Relaxed structures from a DFT study of interstitial Ti in GeTe (R3m)

They can include metastable forms and reference structures, such as a clean host or a free molecule. Learned potentials proposed many of the starting structures, and made any amorphous part.

A periodic cell (Ge25Te25Ti, charge +4), relaxed in r2SCAN+rVV10:
51
Lattice="0 0 -10.8076 10.4285 6.0209 -3.6025 0 -12.0418 -3.6025" pbc="T T T"
Ge 8.28 -4.815 -14.428
Ge 10.392 -1.243 -14.435
Te 0.003 -9.624 -12.969
Te 2.075 -6.027 -12.982
Te 4.174 -2.409 -12.979
Te 6.277 1.21 -12.998
Te 10.427 1.211 -12.98
Te 6.235 -6.037 -12.94
Te 8.35 -2.399 -12.912
Te 8.3 4.783 -12.76
Ge 4.074 -7.19 -10.911
Ge 6.154 -3.654 -10.917
Ge 2.015 -3.613 -10.906
Ge 8.314 -0.095 -10.879
Ge 4.148 -0.047 -10.848
Ge 10.408 3.547 -10.828
Ge 6.193 3.564 -10.823
Te 8.342 -4.724 -9.415
Te 2.106 -1.222 -9.365
Te 6.254 -1.225 -9.382
Te 2.075 -8.414 -9.35
Te 4.197 -4.842 -9.337
Te 4.125 2.369 -9.311
Te 8.328 2.387 -9.338
Te 10.426 6.012 -9.325
Ge 8.407 4.846 -7.651
Ge 0.05 -9.633 -7.32
Ge 6.059 -5.928 -7.275
Ge 8.316 -2.491 -7.305
Ge 6.252 1.089 -7.308
Ge 10.352 1.12 -7.311
Ge 2.137 1.222 -7.266
Ge 2.063 -6.049 -7.236
Ge 4.128 -2.436 -7.235
Te 0.011 -7.237 -5.77
Te 4.195 -7.229 -5.791
Te 6.27 -3.629 -5.772
Te 6.157 3.55 -5.792
Te 2.105 -3.625 -5.708
Te 4.188 -0.031 -5.749
Te 8.344 0.019 -5.734
Ti 8.346 4.809 -4.587
Ge 4.249 2.44 -3.752
Ge 4.08 -4.811 -3.679
Ge 2.119 -1.177 -3.722
Ge 8.331 2.175 -3.679
Ge 2.046 -8.443 -3.643
Ge 6.229 -1.225 -3.631
Te 0.089 -2.468 -2.208
Te 2.03 1.161 -2.112
Ge 0.239 0.125 -0.098

A periodic cell (Ge25Te25Ti, charge +2), relaxed in r2SCAN+rVV10:
51
Lattice="0 0 -10.8076 10.4285 6.0209 -3.6025 0 -12.0418 -3.6025" pbc="T T T"
Te 8.32 -7.229 -16.311
Ge 6.216 -8.446 -14.508
Ge 10.409 -1.223 -14.465
Ge 8.328 -4.816 -14.445
Te 0.004 -9.617 -12.969
Te 2.101 -6.02 -12.981
Te 4.201 -2.382 -12.985
Te 4.138 -9.646 -12.902
Te 6.271 -6.026 -12.925
Te 8.375 -2.379 -12.922
Te 6.268 1.228 -12.948
Ge 8.489 -7.126 -11.077
Ge 2.172 -10.782 -10.935
Ge 4.121 -7.18 -10.935
Ge 2.038 -3.594 -10.908
Ge 6.19 -3.617 -10.923
Ge 4.146 0 -10.88
Ge 8.319 -0.01 -10.868
Ge 10.415 3.613 -10.841
Te 2.095 -8.41 -9.361
Te 0.007 -4.787 -9.383
Te 8.375 -4.671 -9.39
Te 2.099 -1.197 -9.368
Te 6.254 -1.176 -9.378
Te 0.027 -12.018 -9.324
Te 6.124 -8.496 -9.331
Te 4.229 -4.807 -9.337
Te 8.337 2.436 -9.321
Ti 8.311 -7.236 -8.173
Ge 4.239 -9.586 -7.354
Ge 0.082 -9.611 -7.346
Ge 6.058 -5.94 -7.278
Ge 4.138 -2.404 -7.262
Ge 8.326 -2.447 -7.301
Ge 6.262 1.149 -7.33
Ge 10.383 1.167 -7.318
Ge 2.083 -6.014 -7.237
Te 0.035 -7.199 -5.775
Te 6.282 -3.609 -5.777
Te 4.19 0.007 -5.755
Te 2.039 -10.856 -5.71
Te 4.188 -7.218 -5.739
Te 2.123 -3.591 -5.72
Te 8.37 0.059 -5.732
Ge 0.187 -11.927 -3.758
Ge 2.064 -8.437 -3.673
Ge 4.142 -4.819 -3.668
Ge 2.137 -1.131 -3.749
Ge 8.308 2.208 -3.677
Ge 6.255 -1.203 -3.634
Te 0.137 -2.436 -2.186

A periodic cell (Ge25Te25Ti, charge +2, atomic moments summing to 1.4 μB), relaxed in r2SCAN+rVV10:
51
Lattice="0 0 -10.8076 10.4285 6.0209 -3.6025 0 -12.0418 -3.6025" pbc="T T T"
Te 8.307 -7.235 -16.251
Ge 6.233 -8.436 -14.478
Ge 8.3 -4.834 -14.456
Ge 10.395 -1.206 -14.449
Te 0.011 -9.61 -12.981
Te 2.101 -6.007 -12.978
Te 4.193 -2.373 -12.977
Te 6.284 1.231 -12.977
Te 4.136 -9.648 -12.877
Te 6.264 -6.016 -12.932
Te 8.37 -2.36 -12.913
Ge 8.451 -7.153 -11.176
Ge 2.174 -10.782 -10.909
Ge 4.112 -7.206 -10.904
Ge 2.035 -3.593 -10.932
Ge 6.183 -3.599 -10.923
Ge 4.154 -0.007 -10.86
Ge 8.324 -0.049 -10.887
Ge 10.383 3.602 -10.854
Te 6.145 -8.487 -9.373
Te 0.021 -4.781 -9.371
Te 8.357 -4.661 -9.429
Te 2.109 -1.196 -9.381
Te 6.267 -1.183 -9.377
Te 0.013 -12.023 -9.311
Te 2.085 -8.404 -9.348
Te 4.223 -4.807 -9.327
Te 8.342 2.427 -9.329
Ti 8.366 -7.207 -8.181
Ge 4.255 -9.577 -7.365
Ge 0.064 -9.615 -7.33
Ge 6.077 -5.918 -7.28
Ge 8.326 -2.453 -7.328
Ge 10.395 1.146 -7.32
Ge 6.24 1.153 -7.299
Ge 2.081 -6.015 -7.247
Ge 4.144 -2.422 -7.248
Te 0.035 -7.208 -5.771
Te 4.2 -7.203 -5.769
Te 6.289 -3.601 -5.769
Te 2.047 -10.85 -5.693
Te 2.133 -3.599 -5.712
Te 4.19 -0.002 -5.745
Te 8.368 0.053 -5.723
Ge 0.2 -11.92 -3.715
Ge 2.062 -8.429 -3.653
Ge 4.11 -4.795 -3.685
Ge 2.124 -1.143 -3.73
Ge 8.339 2.212 -3.678
Ge 6.252 -1.202 -3.642
Te 0.136 -2.461 -2.227

A periodic cell (Ge25Te25Ti, atomic moments summing to 1.4 μB), relaxed in r2SCAN+rVV10:
51
Lattice="0 0 -10.8076 10.4285 6.0209 -3.6025 0 -12.0418 -3.6025" pbc="T T T"
Ge 8.343 -4.859 -14.482
Ge 10.399 -1.225 -14.453
Te 2.108 -6.024 -12.956
Te 4.2 -2.387 -12.957
Te 0.007 -9.647 -12.931
Te 6.27 -6.033 -12.901
Te 8.383 -2.375 -12.898
Te 6.261 1.221 -12.916
Te 8.338 4.812 -12.647
Ge 4.141 -7.248 -10.934
Ge 2.039 -3.611 -10.907
Ge 6.198 -3.616 -10.912
Ge 4.151 -0.004 -10.884
Ge 8.31 -0.026 -10.878
Ge 6.259 3.611 -10.93
Ge 10.398 3.628 -10.884
Te 0.012 -4.783 -9.363
Te 8.373 -4.654 -9.364
Te 6.269 -1.187 -9.353
Te 2.092 -8.427 -9.338
Te 4.239 -4.822 -9.307
Te 2.087 -1.196 -9.332
Te 4.143 2.387 -9.257
Te 8.345 2.423 -9.302
Ge 8.406 4.848 -7.448
Ge 0.063 -9.646 -7.335
Ge 6.065 -5.975 -7.306
Ge 8.326 -2.465 -7.301
Ge 4.146 -2.436 -7.253
Ge 10.4 1.146 -7.307
Ge 2.123 1.22 -7.343
Ge 6.231 1.18 -7.332
Ge 2.075 -6.037 -7.242
Te 6.294 -3.625 -5.76
Te 0.039 -7.214 -5.75
Te 4.184 -7.233 -5.709
Te 2.138 -3.599 -5.703
Te 0.01 0.004 -5.678
Te 4.183 0.001 -5.737
Te 8.371 0.059 -5.706
Te 6.063 3.497 -5.681
Ti 8.314 4.795 -4.637
Ge 4.181 2.406 -3.755
Ge 2.079 -8.46 -3.674
Ge 4.136 -4.849 -3.677
Ge 2.113 -1.152 -3.74
Ge 8.298 2.211 -3.705
Ge 6.242 -1.216 -3.632
Te 0.16 -2.466 -2.165
Te 2.037 1.172 -2.05
Ge 0.162 0.084 -0.134

A periodic cell (Ge25Te25Ti, charge -2, atomic moments summing to 1.4 μB), relaxed in r2SCAN+rVV10:
51
Lattice="0 0 -10.8076 10.4285 6.0209 -3.6025 0 -12.0418 -3.6025" pbc="T T T"
Ge 8.338 -4.797 -14.598
Te 6.256 -6.024 -12.853
Te 8.361 4.825 -12.851
Te 0.018 -9.636 -12.807
Te 2.114 -6.013 -12.83
Te 4.177 -2.434 -12.841
Te 8.368 -2.439 -12.825
Te 6.248 1.196 -12.848
Ge 4.239 -7.059 -11.081
Ge 2.067 -3.669 -10.981
Ge 6.259 -3.614 -10.986
Ge 10.423 -3.634 -10.987
Ge 4.157 -0.005 -11.008
Ge 6.283 3.624 -11.028
Ge 0.001 -7.229 -10.934
Ge 8.362 0.01 -10.923
Te 4.171 2.406 -9.438
Te 4.161 -4.846 -9.263
Te 0.035 -4.798 -9.217
Te 8.341 -4.824 -9.201
Te 2.094 -1.191 -9.208
Te 6.28 -1.186 -9.228
Te 10.41 -1.191 -9.242
Te 8.343 2.407 -9.249
Te 1.938 -8.372 -9.119
Ge 1.903 1.095 -7.463
Ge 6.438 1.173 -7.478
Ge 6.274 -6.008 -7.358
Ge 0.017 -2.423 -7.393
Ge 8.287 -2.4 -7.376
Ge 2.053 -5.993 -7.347
Ge 4.168 -2.408 -7.337
Ge 8.381 4.838 -7.314
Ti 4.169 2.404 -6.613
Te 8.313 0.006 -5.658
Te 4.163 -7.231 -5.643
Te 2.072 -3.579 -5.623
Te 6.292 -3.593 -5.616
Te 0.045 0.021 -5.643
Te 10.42 3.612 -5.601
Te 6.433 3.712 -5.566
Te 4.149 -0.161 -5.516
Ge 2.076 -8.443 -3.806
Ge 0 -4.82 -3.782
Ge 2.066 -1.203 -3.781
Ge 8.367 2.414 -3.756
Ge 10.385 5.993 -3.777
Ge 4.189 -4.808 -3.716
Ge 6.265 -1.25 -3.741
Ge 4.124 2.379 -3.652
Te 2.074 1.195 -2.002

A periodic cell (Ge25Te25Ti, charge -1, atomic moments summing to 0.8 μB), relaxed in r2SCAN+rVV10:
51
Lattice="0 0 -10.8076 10.4285 6.0209 -3.6025 0 -12.0418 -3.6025" pbc="T T T"
Ge 8.331 -4.842 -14.562
Ge 10.357 -1.255 -14.47
Te 2.147 -5.998 -12.866
Te 6.284 -6.016 -12.873
Te 4.207 -2.394 -12.9
Te 8.408 -2.425 -12.884
Te 6.282 1.224 -12.866
Te 8.38 4.836 -12.861
Te 0.029 -9.624 -12.847
Ge 1.881 -10.95 -11.086
Ge 4.246 -7.081 -11.106
Ge 4.091 -0.033 -10.968
Ge 6.312 3.644 -11.014
Ge 10.402 3.607 -10.958
Ge 2.009 -3.71 -10.935
Ge 6.228 -3.663 -10.872
Ge 8.302 0.003 -10.897
Te 4.205 2.426 -9.466
Te 0.058 -12.006 -9.303
Te 0.075 -4.802 -9.261
Te 4.216 -4.814 -9.322
Te 6.306 -1.162 -9.27
Te 8.367 2.423 -9.276
Te 8.371 -4.814 -9.231
Te 2.103 -1.179 -9.236
Te 1.99 -8.382 -9.121
Ge 6.425 1.195 -7.506
Ge 0.013 -9.642 -7.376
Ge 2.021 -6.05 -7.275
Ge 6.247 -6.024 -7.328
Ge 4.098 -2.446 -7.265
Ge 8.217 -2.426 -7.34
Ge 10.379 1.195 -7.277
Ge 8.393 4.832 -7.272
Ti 4.201 2.422 -6.661
Te 0.033 -7.207 -5.693
Te 4.206 -7.214 -5.661
Te 6.305 -3.558 -5.659
Te 2.108 -3.548 -5.675
Te 8.369 0.036 -5.722
Te 6.44 3.715 -5.573
Te 4.163 -0.108 -5.518
Ge 2.028 -8.48 -3.771
Ge 2.086 -1.198 -3.765
Ge 10.373 5.986 -3.759
Ge 4.157 -4.861 -3.681
Ge 6.2 -1.248 -3.681
Ge 4.087 2.359 -3.656
Ge 8.335 2.395 -3.721
Te 0.02 -2.389 -2.021
Te 2.074 1.197 -2.002

A periodic cell (Ge25Te25Ti, charge +1, atomic moments summing to 0.8 μB), relaxed in r2SCAN+rVV10:
51
Lattice="0 0 -10.8076 10.4285 6.0209 -3.6025 0 -12.0418 -3.6025" pbc="T T T"
Te 8.315 -7.229 -16.269
Ge 6.229 -8.44 -14.51
Ge 8.326 -4.842 -14.475
Ge 10.4 -1.215 -14.46
Te 0.013 -9.624 -12.973
Te 2.112 -6.011 -12.98
Te 4.203 -2.372 -12.977
Te 6.275 1.231 -12.95
Te 4.138 -9.645 -12.881
Te 6.279 -6.024 -12.924
Te 8.378 -2.364 -12.914
Ge 8.459 -7.15 -11.076
Ge 2.149 -10.795 -10.935
Ge 4.13 -7.221 -10.923
Ge 2.038 -3.587 -10.928
Ge 6.201 -3.6 -10.921
Ge 4.15 0.004 -10.89
Ge 8.321 -0.016 -10.888
Ge 10.387 3.627 -10.873
Te 2.09 -8.415 -9.35
Te 0.019 -4.777 -9.381
Te 8.37 -4.647 -9.387
Te 2.099 -1.187 -9.369
Te 6.268 -1.171 -9.378
Te 0.015 -12.022 -9.302
Te 6.11 -8.505 -9.332
Te 4.237 -4.809 -9.324
Te 8.343 2.44 -9.32
Ti 8.319 -7.23 -8.19
Ge 4.216 -9.599 -7.357
Ge 0.076 -9.621 -7.341
Ge 6.062 -5.934 -7.307
Ge 8.332 -2.452 -7.321
Ge 4.141 -2.417 -7.259
Ge 6.233 1.178 -7.317
Ge 10.403 1.163 -7.318
Ge 2.086 -6.018 -7.246
Te 0.041 -7.202 -5.771
Te 6.294 -3.605 -5.777
Te 2.046 -10.851 -5.681
Te 4.194 -7.213 -5.741
Te 2.135 -3.591 -5.714
Te 4.181 0.007 -5.746
Te 8.373 0.07 -5.72
Ge 0.165 -11.941 -3.742
Ge 2.07 -8.437 -3.683
Ge 4.139 -4.816 -3.683
Ge 2.124 -1.132 -3.74
Ge 8.318 2.21 -3.704
Ge 6.253 -1.198 -3.643
Te 0.151 -2.457 -2.183

A periodic cell (Ge25Te25Ti, charge +1, atomic moments summing to 2 μB), relaxed in r2SCAN+rVV10:
51
Lattice="0 0 -10.8076 10.4285 6.0209 -3.6025 0 -12.0418 -3.6025" pbc="T T T"
Te 8.342 -7.217 -16.271
Ge 6.273 -8.412 -14.514
Ge 8.329 -4.839 -14.475
Ge 10.398 -1.197 -14.454
Te 0.003 -9.618 -12.952
Te 2.103 -6.008 -12.973
Te 4.199 -2.375 -12.97
Te 6.275 1.227 -12.955
Te 4.148 -9.639 -12.888
Te 6.263 -6.015 -12.925
Te 8.376 -2.36 -12.915
Ge 8.411 -7.177 -11.119
Ge 2.144 -10.799 -10.925
Ge 4.13 -7.216 -10.928
Ge 2.039 -3.6 -10.917
Ge 6.19 -3.595 -10.919
Ge 4.147 0.006 -10.865
Ge 8.319 -0.034 -10.889
Ge 10.391 3.627 -10.873
Te 2.089 -8.406 -9.361
Te 0.01 -4.777 -9.367
Te 8.365 -4.636 -9.411
Te 2.093 -1.195 -9.35
Te 6.266 -1.18 -9.37
Te 0.014 -12.024 -9.303
Te 6.089 -8.519 -9.331
Te 4.228 -4.812 -9.323
Te 8.342 2.424 -9.321
Ti 8.355 -7.215 -8.284
Ge 4.231 -9.59 -7.363
Ge 0.06 -9.616 -7.332
Ge 6.083 -5.945 -7.291
Ge 4.155 -2.424 -7.255
Ge 8.323 -2.444 -7.315
Ge 10.403 1.149 -7.317
Ge 6.24 1.174 -7.324
Ge 2.078 -6.014 -7.25
Te 0.035 -7.204 -5.765
Te 6.288 -3.61 -5.768
Te 4.192 0.004 -5.755
Te 2.042 -10.852 -5.674
Te 4.192 -7.206 -5.747
Te 2.138 -3.596 -5.715
Te 8.368 0.059 -5.722
Ge 0.191 -11.924 -3.715
Ge 2.071 -8.439 -3.659
Ge 4.123 -4.806 -3.685
Ge 2.125 -1.146 -3.733
Ge 8.317 2.228 -3.689
Ge 6.254 -1.206 -3.645
Te 0.166 -2.467 -2.209

A periodic cell (Ge25Te25Ti, charge +3, atomic moments summing to 0.7 μB), relaxed in r2SCAN+rVV10:
51
Lattice="0 0 -10.8076 10.4285 6.0209 -3.6025 0 -12.0418 -3.6025" pbc="T T T"
Te 10.42 -3.611 -16.581
Ge 10.389 -1.242 -14.452
Ge 8.292 -4.834 -14.427
Te 2.08 -6.038 -12.979
Te 4.177 -2.409 -12.981
Te 6.263 1.204 -12.978
Te 10.427 1.206 -12.977
Te 6.242 -6.045 -12.93
Te 8.352 -2.396 -12.915
Te 8.303 4.787 -12.694
Ge 4.087 -7.197 -10.918
Ge 2.015 -3.623 -10.917
Ge 6.16 -3.643 -10.919
Ge 8.312 -0.075 -10.873
Ge 4.137 -0.04 -10.857
Ge 6.2 3.571 -10.868
Ge 10.398 3.564 -10.83
Te 2.076 -8.422 -9.358
Te 8.346 -4.712 -9.423
Te 2.095 -1.23 -9.378
Te 6.243 -1.213 -9.378
Te 4.198 -4.835 -9.337
Te 4.119 2.364 -9.297
Te 8.324 2.398 -9.33
Ge 8.445 4.866 -7.584
Ge 0.053 -9.636 -7.334
Ge 6.056 -5.949 -7.263
Ge 8.307 -2.482 -7.313
Ge 4.131 -2.44 -7.253
Ge 6.252 1.099 -7.312
Ge 10.363 1.12 -7.316
Ge 2.165 1.24 -7.304
Ge 2.062 -6.043 -7.241
Te 0.014 -7.234 -5.773
Te 4.182 -7.234 -5.772
Te 6.267 -3.631 -5.769
Te 4.18 -0.029 -5.754
Te 6.145 3.537 -5.775
Te 2.111 -3.626 -5.716
Te 0.005 -0.006 -5.725
Te 8.35 0.019 -5.73
Ti 8.332 4.801 -4.564
Ge 4.257 2.448 -3.766
Ge 4.098 -4.822 -3.671
Ge 2.116 -1.171 -3.732
Ge 8.314 2.185 -3.659
Ge 2.046 -8.454 -3.647
Ge 6.234 -1.231 -3.634
Te 0.101 -2.473 -2.217
Te 2.019 1.158 -2.106
Ge 0.205 0.107 -0.125

A periodic cell (Ge25Te25Ti, charge -1, atomic moments summing to 0.9 μB), relaxed in r2SCAN+rVV10:
51
Lattice="0 0 -10.8076 10.4285 6.0209 -3.6025 0 -12.0418 -3.6025" pbc="T T T"
Ge 8.331 -4.85 -14.547
Ge 10.387 -1.197 -14.497
Te 4.193 -2.381 -12.957
Te 0.022 -9.654 -12.868
Te 2.13 -5.967 -12.864
Te 6.282 -6.028 -12.914
Te 8.43 -2.41 -12.862
Te 6.265 1.196 -12.921
Te 8.327 4.797 -12.837
Ge 4.235 -7.244 -10.942
Ge 2.051 -3.659 -10.909
Ge 6.259 -3.658 -10.853
Ge 10.265 -3.59 -10.921
Ge 4.138 0.007 -10.895
Ge 6.287 3.614 -10.942
Ge 10.41 3.598 -10.95
Ge 8.317 -0.06 -10.844
Te 0.017 -4.8 -9.352
Te 2.134 -8.26 -9.331
Te 4.223 -4.807 -9.322
Te 8.37 -4.83 -9.278
Te 2.096 -1.196 -9.262
Te 6.339 -1.213 -9.259
Te 4.191 2.406 -9.265
Te 8.355 2.415 -9.315
Te 10.24 5.896 -9.278
Ge 2.151 1.214 -7.421
Ge 8.346 4.797 -7.377
Ge 2.058 -6.066 -7.308
Ge 6.253 -6.071 -7.333
Ge 4.165 -2.48 -7.281
Ge 8.306 -2.453 -7.3
Ge 6.295 1.242 -7.346
Ge 10.411 1.193 -7.253
Te 0.045 -7.248 -5.749
Te 4.175 -7.235 -5.714
Te 2.138 -3.557 -5.653
Te 6.289 -3.629 -5.735
Te 4.353 -0.062 -5.737
Te 8.388 0.027 -5.718
Te 6.21 3.574 -5.614
Ti 2.08 1.185 -4.64
Ge 2.094 -8.49 -3.696
Ge 4.134 -4.84 -3.65
Ge 2.047 -1.387 -3.713
Ge 6.225 -1.234 -3.712
Ge 8.306 2.399 -3.722
Ge 4.333 2.485 -3.708
Te 0.018 -2.399 -2.09
Te 2.117 1.205 -1.792
Ge 0.009 -0.014 -0.069

A periodic cell (Ge50Te50Ti, charge +4), relaxed in r2SCAN+rVV10:
101
Lattice="10.4285 -6.0209 -7.205 0 12.0418 -7.205 10.4285 6.0209 7.205" pbc="T T T"
Ge 10.435 3.536 -10.81
Ge 8.342 7.212 -10.767
Ge 12.515 7.181 -10.837
Te 16.66 9.662 -9.493
Te 10.419 -1.139 -9.359
Te 6.243 6.066 -9.351
Te 10.431 6.07 -9.351
Te 14.585 6.062 -9.375
Te 12.529 2.444 -9.333
Te 8.337 2.451 -9.343
Te 4.175 9.705 -9.348
Te 8.342 9.724 -9.293
Te 12.5 9.706 -9.343
Ti 18.759 10.904 -8.094
Ge 14.6 8.355 -7.304
Ge 10.406 1.133 -7.218
Ge 14.564 1.181 -7.219
Ge 8.345 4.73 -7.19
Ge 12.52 4.757 -7.217
Ge 6.242 8.329 -7.223
Ge 10.446 8.324 -7.229
Ge 8.347 11.911 -7.237
Ge 12.469 12.004 -7.236
Te 10.435 -3.536 -5.775
Te 12.506 0.042 -5.753
Te 14.605 3.657 -5.753
Te 4.135 7.275 -5.772
Te 12.537 7.268 -5.771
Te 16.697 7.277 -5.824
Te 2.097 10.904 -5.784
Te 6.248 10.868 -5.762
Te 10.425 10.864 -5.761
Te 14.577 10.902 -5.78
Te 8.337 0.044 -5.744
Te 6.238 3.652 -5.727
Te 10.434 3.65 -5.729
Te 8.335 7.264 -5.734
Te 18.761 10.905 -5.499
Ge 14.518 -1.201 -3.676
Ge 16.628 2.383 -3.654
Ge 6.261 13.108 -3.677
Ge 10.426 13.107 -3.677
Ge 6.263 -1.205 -3.567
Ge 10.428 -1.211 -3.569
Ge 4.197 2.384 -3.582
Ge 8.348 2.363 -3.634
Ge 12.499 2.379 -3.573
Ge 6.275 5.933 -3.633
Ge 10.418 5.929 -3.627
Ge 2.102 5.973 -3.611
Ge 14.59 5.972 -3.606
Ge 18.771 5.959 -3.649
Ge 8.347 9.482 -3.65
Ge 4.186 9.552 -3.617
Ge 12.5 9.553 -3.608
Ge 16.678 9.556 -3.602
Ge 14.602 13.2 -3.637
Te 10.437 15.683 -2.286
Te 18.766 1.338 -2.185
Te 4.163 4.854 -2.153
Te 16.684 4.879 -2.153
Te 6.254 8.455 -2.155
Te 12.516 12.086 -2.171
Te 2.024 1.224 -2.098
Te 14.656 1.224 -2.095
Te 6.254 1.278 -2.134
Te 10.424 1.272 -2.13
Te 8.338 4.859 -2.149
Te 12.517 4.852 -2.147
Te 10.424 8.453 -2.149
Te 14.574 8.464 -2.122
Te 8.335 12.117 -2.126
Ge 18.776 3.566 -0.076
Ge 8.34 14.222 -0.096
Ge 12.511 14.385 -0.107
Ge 4.22 -0.032 -0.039
Ge 0.18 0.114 0.037
Ge 16.491 0.119 0.042
Ge 2.13 3.599 -0.03
Ge 6.253 3.585 0.01
Ge 10.435 3.585 0.011
Ge 14.557 3.596 -0.022
Ge 8.345 7.181 -0.019
Ge 12.555 7.196 -0.016
Ge 16.711 7.153 -0.014
Ge 6.262 10.746 -0.043
Ge 10.426 10.748 -0.047
Ge 14.598 10.786 -0.011
Te 16.667 2.484 1.431
Te 8.339 9.68 1.443
Te 10.406 13.299 1.377
Te 8.338 2.445 1.458
Te 4.175 2.48 1.461
Te 12.498 2.476 1.465
Te 6.248 6.099 1.456
Te 10.43 6.102 1.454
Te 14.599 6.063 1.457
Te 12.495 9.675 1.451
Ge 8.342 4.706 3.243
Ge 12.595 4.821 3.527
Ge 10.491 8.404 3.553

A periodic cell (Ge50Te50Ti, charge +2, atomic moments summing to 1.4 μB), relaxed in r2SCAN+rVV10:
101
Lattice="10.4285 -6.0209 -7.205 0 12.0418 -7.205 10.4285 6.0209 7.205" pbc="T T T"
Ge 10.513 6.074 -14.286
Ge 10.421 3.527 -10.845
Ge 8.339 7.175 -10.784
Ge 12.506 7.174 -10.824
Te 16.642 9.649 -9.517
Te 10.418 -1.139 -9.356
Te 14.586 6.069 -9.364
Te 12.538 2.441 -9.305
Te 8.335 2.452 -9.346
Te 6.24 6.059 -9.336
Te 10.432 6.067 -9.342
Te 4.163 9.711 -9.344
Te 8.339 9.747 -9.276
Te 12.509 9.717 -9.342
Ti 18.758 10.883 -8.146
Ge 14.611 8.361 -7.293
Ge 8.343 11.906 -7.26
Ge 10.41 1.126 -7.234
Ge 8.343 4.725 -7.193
Ge 12.52 4.743 -7.227
Ge 6.24 8.328 -7.243
Ge 10.441 8.327 -7.246
Ge 4.196 11.988 -7.239
Ge 12.488 11.989 -7.232
Ge 16.575 12.108 -7.09
Te 10.427 -3.543 -5.76
Te 12.505 0.049 -5.762
Te 4.136 7.277 -5.779
Te 12.536 7.274 -5.778
Te 16.69 7.282 -5.791
Te 6.249 10.87 -5.77
Te 10.426 10.868 -5.768
Te 8.337 0.049 -5.743
Te 10.434 3.649 -5.73
Te 6.24 3.652 -5.726
Te 14.6 3.663 -5.748
Te 8.336 7.272 -5.744
Te 2.086 10.907 -5.735
Te 14.585 10.905 -5.734
Te 18.755 10.916 -5.394
Ge 14.547 -1.201 -3.688
Ge 16.645 2.366 -3.665
Ge 8.341 9.514 -3.652
Ge 6.254 13.12 -3.676
Ge 10.425 13.123 -3.672
Ge 6.266 -1.207 -3.553
Ge 10.418 -1.21 -3.558
Ge 4.141 2.348 -3.579
Ge 8.343 2.35 -3.632
Ge 12.538 2.351 -3.58
Ge 6.26 5.931 -3.64
Ge 10.421 5.931 -3.64
Ge 2.085 5.97 -3.613
Ge 14.596 5.969 -3.613
Ge 18.769 5.964 -3.632
Ge 4.165 9.543 -3.613
Ge 12.513 9.54 -3.609
Ge 16.681 9.542 -3.633
Ge 14.608 13.188 -3.616
Te 10.452 15.673 -2.314
Te 18.766 1.36 -2.196
Te 4.153 4.862 -2.151
Te 8.336 4.863 -2.162
Te 12.52 4.859 -2.153
Te 16.68 4.881 -2.151
Te 6.254 8.468 -2.157
Te 10.418 8.466 -2.156
Te 12.514 12.09 -2.158
Te 2.015 1.232 -2.095
Te 14.659 1.236 -2.094
Te 6.24 1.285 -2.123
Te 10.435 1.283 -2.125
Te 14.555 8.457 -2.094
Te 8.332 12.13 -2.124
Ge 18.769 3.553 -0.08
Ge 4.112 7.202 -0.057
Ge 12.571 7.205 -0.054
Ge 8.334 14.268 -0.066
Ge 12.497 14.384 -0.09
Ge 2.113 3.58 -0.034
Ge 6.238 3.579 -0.003
Ge 10.442 3.578 -0.007
Ge 14.567 3.587 -0.031
Ge 16.702 7.148 -0.025
Ge 8.343 7.179 -0.027
Ge 6.254 10.743 -0.041
Ge 10.428 10.746 -0.043
Ge 14.595 10.764 -0.019
Te 8.335 2.465 1.444
Te 16.668 2.482 1.447
Te 6.24 6.106 1.448
Te 10.431 6.104 1.446
Te 14.598 6.072 1.448
Te 8.338 9.686 1.441
Te 10.405 13.306 1.412
Te 4.166 2.484 1.464
Te 12.505 2.484 1.463
Te 12.497 9.685 1.459
Ge 8.338 4.73 3.224
Ge 12.563 4.815 3.518
Ge 10.469 8.384 3.537
